Monoclinic TlGa2AlP4 from first principles

This crystal was derived from InGa2AlSb4 (Pm; itself made from AlSb by substitution) by replacing Sb by P, then replacing In by Tl.

How was it computed?
The geometry is from PBE (VASP, 450 eV cutoff) under symmetry constraints. Single-point runs followed with the hybrid HSE06@PBE (GPAW). Values from the machine-learned potential PET-OMat-S follow a separate relaxation.

Computing times, on virtual CPUs of a shared server
Method | k-points | One run
PBE (VASP) | 5×9×5 | not given
r2SCAN (VASP) | 5×9×5 | not given
HSE06@PBE (GPAW) | 3×5×3 | 1.7 min on 2 CPUs
PET-OMat-S | n/a | under 1 s on 1 CPU
One run is the wall time to compute the 8-atom cell from scratch, at fixed geometry with those k-points, plus any analysis of its bands, orbitals and charges, which differs between methods.

Spin-orbit coupling is left out of the properties listed below, though the crystal holds Tl. The formation energy's elemental references include orthorhombic P.

What does the calculation predict?
Method | Band gap (eV) | Formation energy (eV/atom) | Volume per atom (Å³) | Bulk modulus (GPa)
PBE | 0.70 | −0.277 | 22.51 | n/a
HSE06@PBE | 1.37 | n/a | n/a | n/a
PET-OMat-S | n/a | −0.284 | 22.52 | 69

In PBE the gap is direct; the valence edge is mainly P p.

What is known of its stability?
At 0 K, PET-OMat-S finds no imaginary vibration in a supercell of 64 atoms.

Where are the atoms?
The crystal is monoclinic (Pm). Its primitive cell in JSON:
{"lattice_angstrom": [[-0.0089, 6.5556, 0.0], [0.0, 0.0, 3.9733], [6.9128, -0.0013, 0.0]], "species": ["Al", "Ga", "Ga", "Tl", "P", "P", "P", "P"], "fractional": [[0.001, 0.5, 0.1719], [0.0001, 0.0, 0.6598], [0.4998, 0.0, 0.3325], [0.4962, 0.5, 0.8367], [0.0989, 0.5, 0.8354], [0.6379, 0.0, 0.6455], [0.1309, 0.0, 0.3306], [0.6347, 0.5, 0.1877]]}